Relaxed structures: ZnSe

The outermost plane of Se on both faces of a (110) film of ZnSe was replaced by O or S. The film has 10 atoms in its cell. They relaxed, at the in-plane lattice that an earlier step gave it.

A (110) film of ZnSe, about 10 Å thick, relaxed in PBEsol (ABINIT):
10
Lattice="5.6305 0 0 0 3.9814 0 0 0 20.9741" pbc="T T F"
Se 4.198 0 6.338
Zn 5.316 1.991 6.994
Zn 2.95 0 8.416
Se 1.525 1.991 8.51
Se 4.297 0 10.487
Zn 0.099 1.991 10.487
Se 1.525 1.991 12.464
Zn 2.95 0 12.559
Zn 5.316 1.991 13.98
Se 4.198 0 14.637

A (110) film of ZnSe, about 10 Å thick, relaxed in revPBE (GPAW):
10
Lattice="5.6305 0 0 0 3.9814 0 0 0 20.9741" pbc="T T F"
Se 4.171 0 6.127
Zn 5.348 1.991 6.788
Zn 2.977 0 8.3
Se 1.502 1.991 8.429
Se 4.268 0 10.487
Zn 0.109 1.991 10.487
Se 1.502 1.991 12.545
Zn 2.977 0 12.674
Zn 5.348 1.991 14.186
Se 4.171 0 14.847

A (110) film of ZnSe, about 10 Å thick, relaxed in PBE+D3 (SIESTA):
10
Lattice="5.6305 0 0 0 3.9814 0 0 0 20.9741" pbc="T T F"
Se 4.141 0 6.141
Zn 5.345 1.991 6.842
Zn 2.98 0 8.337
Se 1.518 1.991 8.458
Se 4.284 0 10.487
Zn 0.123 1.991 10.487
Se 1.518 1.991 12.516
Zn 2.98 0 12.637
Zn 5.345 1.991 14.132
Se 4.141 0 14.833

A (110) film of ZnSe, about 10 Å thick, with O for the outermost Se, relaxed in PBEsol (ABINIT):
10
Lattice="5.6305 0 0 0 3.9814 0 0 0 21.307" pbc="T T F"
O 4.443 0 7.3
Zn 4.975 1.991 7.43
Zn 2.977 0 8.555
Se 1.528 1.991 8.568
Se 4.339 0 10.654
Zn 0.19 1.991 10.654
Se 1.528 1.991 12.739
Zn 2.977 0 12.752
Zn 4.975 1.991 13.877
O 4.443 0 14.007

A (110) film of ZnSe, about 10 Å thick, with O for the outermost Se, relaxed in revPBE (GPAW):
10
Lattice="5.6305 0 0 0 3.9814 0 0 0 21.307" pbc="T T F"
O 4.415 0 7.096
Zn 5 1.991 7.209
Zn 3.002 0 8.47
Se 1.511 1.991 8.495
Se 4.319 0 10.654
Zn 0.201 1.991 10.654
Zn 3.002 0 12.837
Se 1.511 1.991 12.812
Zn 5 1.991 14.098
O 4.415 0 14.211

A (110) film of ZnSe, about 10 Å thick, with O for the outermost Se, relaxed in PBE+D3 (SIESTA):
10
Lattice="5.6305 0 0 0 3.9814 0 0 0 21.307" pbc="T T F"
O 4.405 0 7.15
Zn 4.954 1.991 7.27
Zn 3.002 0 8.528
Se 1.521 1.991 8.494
Se 4.355 0 10.654
Zn 0.257 1.991 10.654
Zn 3.002 0 12.779
Se 1.521 1.991 12.813
Zn 4.954 1.991 14.037
O 4.405 0 14.157

A (110) film of ZnSe, about 10 Å thick, with S for the outermost Se, relaxed in PBEsol (ABINIT):
10
Lattice="5.6305 0 0 0 3.9814 0 0 0 21.307" pbc="T T F"
S 4.258 0 6.69
Zn 5.244 1.991 7.203
Zn 2.95 0 8.583
Se 1.525 1.991 8.655
Se 4.305 0 10.654
Zn 0.117 1.991 10.654
Zn 2.95 0 12.724
Se 1.525 1.991 12.652
Zn 5.244 1.991 14.104
S 4.258 0 14.617

A (110) film of ZnSe, about 10 Å thick, with S for the outermost Se, relaxed in revPBE (GPAW):
10
Lattice="5.6305 0 0 0 3.9814 0 0 0 21.307" pbc="T T F"
S 4.23 0 6.481
Zn 5.276 1.991 6.996
Zn 2.977 0 8.473
Se 1.503 1.991 8.577
Se 4.277 0 10.654
Zn 0.127 1.991 10.654
Se 1.503 1.991 12.73
Zn 2.977 0 12.834
Zn 5.276 1.991 14.311
S 4.23 0 14.826

A (110) film of ZnSe, about 10 Å thick, with S for the outermost Se, relaxed in PBE+D3 (SIESTA):
10
Lattice="5.6305 0 0 0 3.9814 0 0 0 21.307" pbc="T T F"
S 4.203 0 6.507
Zn 5.261 1.991 7.054
Zn 2.98 0 8.515
Se 1.519 1.991 8.6
Se 4.299 0 10.654
Zn 0.151 1.991 10.654
Se 1.519 1.991 12.707
Zn 2.98 0 12.793
Zn 5.261 1.991 14.253
S 4.203 0 14.8
